Cubic LuHgSn from first principles

LuHgSn was built from LuAuSn (F-43m) by replacing Au by Hg.

The geometry is from PBEsol (VASP, 500 eV cutoff) under symmetry constraints. Values from the machine-learned potential SevenNet-0 follow a separate relaxation.

Computing times, on virtual CPUs of a shared server
Method | k-points | One run
PBEsol (VASP) | 10×10×10 | not given
rSCAN (GPAW) | 10×10×10 | 3.7 min on 2 CPUs
SevenNet-0 | n/a | under 1 s on 1 CPU
One run is the wall time to compute the 3-atom cell from scratch, at fixed geometry with those k-points, plus any analysis of its bands, orbitals and charges, which differs between methods.

The plasma energy is the unscreened one, from the bands' slopes on the Fermi surface, which was sampled on a fine grid of its own, and not on the k-mesh. It is not the plasmon's energy, which is shifted by transitions between bands. Among metals that have been measured, Drude fits to optical data mostly come within 10% of such values for simple and noble metals. They are up to about 40% lower for transition metals and their compounds, and lower still for strongly correlated ones. Spin-orbit coupling can matter with Hg: in tests on metals with 5d elements, it lowered the plasma energy by 5% typically and 17% at most. The product ρλ of resistivity and mean free path follows from the Fermi surface alone, which was sampled on a fine grid of its own, and not on the k-mesh. It assumes one mean free path λ for all electrons, and gives neither ρ nor λ by itself. The smaller it is, the less resistivity a thin film's or wire's surfaces add. As a guide to real films it is rough: among metals that have been measured, fits to resistivity against thickness match it for some, and are larger for most, at times tenfold. Spin-orbit coupling can matter with Hg: in tests on W and Pt, it raised ρλ by 10 to 25%.

Property | PBEsol | SevenNet-0
Formation energy (eV/atom) | −0.308 | −0.366
Volume per atom (Å³) | 25.98 | 26.73
Drude plasma energy (mean over directions), in eV | 5.16 | n/a
Resistivity times mean free path, ρλ (mean over directions), in 10⁻¹⁶ Ω m² | 12.3 | n/a

It has no band gap in PBEsol.

At 0 K, PBEsol finds no imaginary vibration at the zone centre.

The crystal is cubic (F-43m). Its primitive cell in POSCAR format:
LuHgSn
1.0
0 3.3902 3.3902
3.3902 0 3.3902
3.3902 3.3902 0
Sn Lu Hg
1 1 1
Direct
0 0 0
0.5 0.5 0.5
0.25 0.25 0.25